Relaxed structures: Fe3PO7

In Fe3PO7, every Fe atom was replaced by Cr or Co. Each began in the structure of Fe3PO7, and the atoms and the lattice relaxed within its symmetry.

Co3PO7 (R3m), held on the lattice of Fe3PO7, spin-polarized, relaxed in PBE (VASP):
{"group": "R3m", "cell": {"a": 8.158, "c": 6.98}, "sites": [["Co", "9b", 0.2025, 0.405, 0.2538], ["O", "3a", 0, 0, 0.7721], ["O", "9b", 0.089, 0.5445, 0.1456], ["O", "9b", 0.1045, 0.2091, 0.0638], ["P", "3a", 0, 0, 0.0003]]}
